Crystal record: Sr6AlGaO2 (Fm-3m)

This crystal was derived from Sr3GaO (Pm-3m) by replacing 50% of the Ga by Al in an ordered pattern.

Our DFT code relaxed the cell in r2SCAN, with our DFT code's soft PAW datasets, plane waves to 500 eV, Gaussian smearing of 0.1 eV. A copy was also relaxed with the hybrid HSE06 (our DFT code), PBEsol (our DFT code) and the machine-learned potential MACE-MPA-0.

Computing times, on virtual CPUs of a shared AMD EPYC server
Method | k-points | One run
r2SCAN (our DFT code) | 6×6×6 | 28 s on 1 CPU
r2SCAN (VASP) | 6×6×6 | not given
PBEsol (our DFT code) | 6×6×6 | 24 s on 1 CPU
r2SCAN+D4 (our DFT code) | 6×6×6 | 21 s on 1 CPU
OFR2 (VASP) | 6×6×6 | not given
HSE06 (our DFT code) | 6×6×6 | 30 s on 8 CPUs
HSE12 (our DFT code) | 6×6×6 | 36 s on 8 CPUs
MACE-MPA-0 | n/a | under 1 s on 1 CPU
One run is the wall time to compute the 10-atom cell from scratch, at fixed geometry with those k-points, plus any analysis of its bands, orbitals and charges, which differs between methods.

HSE06 tends to make a metal's bands too wide and its moments too large, so a GGA is often nearer to measurement. The density of states is a broadened average over interpolated bands, and can be 20% or more from the value at the Fermi level itself.

Property | r2SCAN | HSE06 | PBEsol | MACE-MPA-0
Formation energy (eV/atom) | −1.321 | −1.193 | −1.224 | −1.241
Volume per atom (Å³) | 27.22 | 27.35 | 26.37 | 27.38
Bulk modulus (GPa) | 43 | 42 | 43 | 38
Density of states within 0.4 eV of E_F (states/eV per atom) | 0.66 | 0.59 | 0.70 | n/a
Shear modulus (GPa) | 22 | n/a | 22 | 28
Debye temperature from elasticity (K) | 262 | n/a | 258 | 288

It has no band gap in r2SCAN. It has none in HSE06 or HSE12 either.

At 0 K, PBEsol finds it unstable, with imaginary vibration at the zone centre (down to 32i cm⁻¹).

The crystal is cubic (Fm-3m). Its primitive cell in fractional coordinates:
a, b, c = 7.274, 7.274, 7.274 Å; α, β, γ = 90°, 60°, 60°
O 0.5 0.25 0.75
O 0.5 0.75 0.25
Al 0 0 0
Ga 0 0.5 0.5
Sr 0 0.5 0
Sr 0 0 0.5
Sr 0.5 0 0
Sr 0.5 0.5 0.5
Sr 0.5 0 0.5
Sr 0.5 0.5 0